Relaxed structures: LiSc4Ir2

In LiSc4Ir2, every Ir atom was replaced by Co or Ru. Each began in the structure of LiSc4Ir2, and the atoms and the lattice relaxed within its symmetry.

LiSc4Ir2 (R-3m), relaxed in PBEsol (our DFT code):
{"group": "R-3m", "cell": {"a": 4.538, "c": 21.898}, "sites": [["Ir", "6c", 0, 0, 0.2525], ["Li", "3a", 0, 0, 0], ["Sc", "6c", 0, 0, 0.1288], ["Sc", "6c", 0, 0, 0.3798]]}

LiSc4Ir2 (R-3m), relaxed in HISS (our DFT code) (doubtful: it relaxed to a cell whose proportions differ from the given one's by over 8%):
{"group": "R-3m", "cell": {"a": 4.722, "c": 20.847}, "sites": [["Ir", "6c", 0, 0, 0.2533], ["Li", "3a", 0, 0, 0], ["Sc", "6c", 0, 0, 0.131], ["Sc", "6c", 0, 0, 0.3808]]}

LiSc4Ir2 (R-3m), relaxed in LDA (SIESTA):
{"group": "R-3m", "cell": {"a": 4.482, "c": 21.609}, "sites": [["Ir", "6c", 0, 0, 0.2527], ["Li", "3a", 0, 0, 0], ["Sc", "6c", 0, 0, 0.1289], ["Sc", "6c", 0, 0, 0.3799]]}

LiSc4Co2 (R-3m), relaxed in r2SCAN (our DFT code) (doubtful: it relaxed to a cell whose proportions differ from the given one's by over 8%):
{"group": "R-3m", "cell": {"a": 4.678, "c": 19.753}, "sites": [["Co", "6c", 0, 0, 0.2541], ["Li", "3a", 0, 0, 0], ["Sc", "6c", 0, 0, 0.1345], ["Sc", "6c", 0, 0, 0.3823]]}

LiSc4Co2 (R-3m), relaxed in HSE06 (our DFT code) (doubtful: it relaxed to a cell whose proportions differ from the given one's by over 8%):
{"group": "R-3m", "cell": {"a": 4.677, "c": 19.691}, "sites": [["Co", "6c", 0, 0, 0.2538], ["Li", "3a", 0, 0, 0], ["Sc", "6c", 0, 0, 0.1346], ["Sc", "6c", 0, 0, 0.3817]]}

LiSc4Ru2 (R-3m), relaxed in r2SCAN (our DFT code):
{"group": "R-3m", "cell": {"a": 4.649, "c": 21.217}, "sites": [["Li", "3a", 0, 0, 0], ["Ru", "6c", 0, 0, 0.2537], ["Sc", "6c", 0, 0, 0.1313], ["Sc", "6c", 0, 0, 0.3819]]}

LiSc4Ru2 (R-3m), relaxed in HISS (our DFT code):
{"group": "R-3m", "cell": {"a": 4.669, "c": 20.991}, "sites": [["Li", "3a", 0, 0, 0], ["Ru", "6c", 0, 0, 0.2542], ["Sc", "6c", 0, 0, 0.1322], ["Sc", "6c", 0, 0, 0.3828]]}

LiSc4Ru2 (R-3m), relaxed in HSE06 (our DFT code):
{"group": "R-3m", "cell": {"a": 4.651, "c": 21.149}, "sites": [["Li", "3a", 0, 0, 0], ["Ru", "6c", 0, 0, 0.2537], ["Sc", "6c", 0, 0, 0.1314], ["Sc", "6c", 0, 0, 0.3818]]}

LiSc4Ru2 (R-3m), relaxed in LDA (SIESTA):
{"group": "R-3m", "cell": {"a": 4.491, "c": 21.398}, "sites": [["Li", "3a", 0, 0, 0], ["Ru", "6c", 0, 0, 0.2531], ["Sc", "6c", 0, 0, 0.1294], ["Sc", "6c", 0, 0, 0.3804]]}

LiSc4Co2 (R-3m), held on the lattice of LiSc4Ir2, relaxed in PBEsol (our DFT code):
{"group": "R-3m", "cell": {"a": 4.538, "c": 21.898}, "sites": [["Co", "6c", 0, 0, 0.2525], ["Li", "3a", 0, 0, 0], ["Sc", "6c", 0, 0, 0.1299], ["Sc", "6c", 0, 0, 0.3812]]}

LiSc4Co2 (R-3m), held on the lattice of LiSc4Ir2, relaxed in r2SCAN (our DFT code):
{"group": "R-3m", "cell": {"a": 4.58, "c": 22.044}, "sites": [["Co", "6c", 0, 0, 0.2523], ["Li", "3a", 0, 0, 0], ["Sc", "6c", 0, 0, 0.1303], ["Sc", "6c", 0, 0, 0.3816]]}

LiSc4Co2 (R-3m), held on the lattice of LiSc4Ir2, relaxed in HSE06 (our DFT code):
{"group": "R-3m", "cell": {"a": 4.625, "c": 21.65}, "sites": [["Co", "6c", 0, 0, 0.2524], ["Li", "3a", 0, 0, 0], ["Sc", "6c", 0, 0, 0.1314], ["Sc", "6c", 0, 0, 0.3816]]}
